Relaxed structures: CrWN2

A uniaxial stress strained CrWN2 along [0001]. Positive strain is tensile. The atoms and the rest of the lattice relaxed, so that the only stress is the imposed one.

CrWN2 (P-3m1), -2% uniaxial strain along [0001], relaxed in PBEsol (our DFT code) (doubtful):
{"group": "P-3m1", "cell": {"a": 2.788, "c": 5.281}, "sites": [["Cr", "1b", 0, 0, 0.5], ["N", "2d", "1/3", "2/3", 0.268], ["W", "1a", 0, 0, 0]]}

CrWN2 (P-3m1), -2% uniaxial strain along [0001], relaxed in PBE (CP2K) (doubtful):
{"group": "P-3m1", "cell": {"a": 2.816, "c": 5.317}, "sites": [["Cr", "1b", 0, 0, 0.5], ["N", "2d", "1/3", "2/3", 0.265], ["W", "1a", 0, 0, 0]]}

CrWN2 (P-3m1), -1% uniaxial strain along [0001], relaxed in PBEsol (our DFT code) (doubtful):
{"group": "P-3m1", "cell": {"a": 2.78, "c": 5.335}, "sites": [["Cr", "1b", 0, 0, 0.5], ["N", "2d", "1/3", "2/3", 0.2678], ["W", "1a", 0, 0, 0]]}

CrWN2 (P-3m1), -1% uniaxial strain along [0001], relaxed in PBE (CP2K) (doubtful):
{"group": "P-3m1", "cell": {"a": 2.808, "c": 5.372}, "sites": [["Cr", "1b", 0, 0, 0.5], ["N", "2d", "1/3", "2/3", 0.2649], ["W", "1a", 0, 0, 0]]}

CrWN2 (P-3m1), +1% uniaxial strain along [0001], relaxed in PBEsol (our DFT code) (doubtful):
{"group": "P-3m1", "cell": {"a": 2.765, "c": 5.443}, "sites": [["Cr", "1b", 0, 0, 0.5], ["N", "2d", "1/3", "2/3", 0.2674], ["W", "1a", 0, 0, 0]]}

CrWN2 (P-3m1), +1% uniaxial strain along [0001], relaxed in PBE (CP2K) (doubtful):
{"group": "P-3m1", "cell": {"a": 2.794, "c": 5.48}, "sites": [["Cr", "1b", 0, 0, 0.5], ["N", "2d", "1/3", "2/3", 0.2645], ["W", "1a", 0, 0, 0]]}

CrWN2 (P-3m1), +2% uniaxial strain along [0001], relaxed in PBEsol (our DFT code) (doubtful):
{"group": "P-3m1", "cell": {"a": 2.758, "c": 5.497}, "sites": [["Cr", "1b", 0, 0, 0.5], ["N", "2d", "1/3", "2/3", 0.2672], ["W", "1a", 0, 0, 0]]}

CrWN2 (P-3m1), +2% uniaxial strain along [0001], relaxed in PBE (CP2K) (doubtful):
{"group": "P-3m1", "cell": {"a": 2.787, "c": 5.534}, "sites": [["Cr", "1b", 0, 0, 0.5], ["N", "2d", "1/3", "2/3", 0.2643], ["W", "1a", 0, 0, 0]]}

CrWN2 (P-3m1), +2% uniaxial strain along [0001], other dimensions held, relaxed in PBEsol (our DFT code) (doubtful):
{"group": "P-3m1", "cell": {"a": 2.772, "c": 5.497}, "sites": [["Cr", "1b", 0, 0, 0.5], ["N", "2d", "1/3", "2/3", 0.2669], ["W", "1a", 0, 0, 0]]}

CrWN2 (P-3m1), +2% uniaxial strain along [0001], other dimensions held, relaxed in PBE (CP2K) (doubtful):
{"group": "P-3m1", "cell": {"a": 2.801, "c": 5.534}, "sites": [["Cr", "1b", 0, 0, 0.5], ["N", "2d", "1/3", "2/3", 0.2639], ["W", "1a", 0, 0, 0]]}
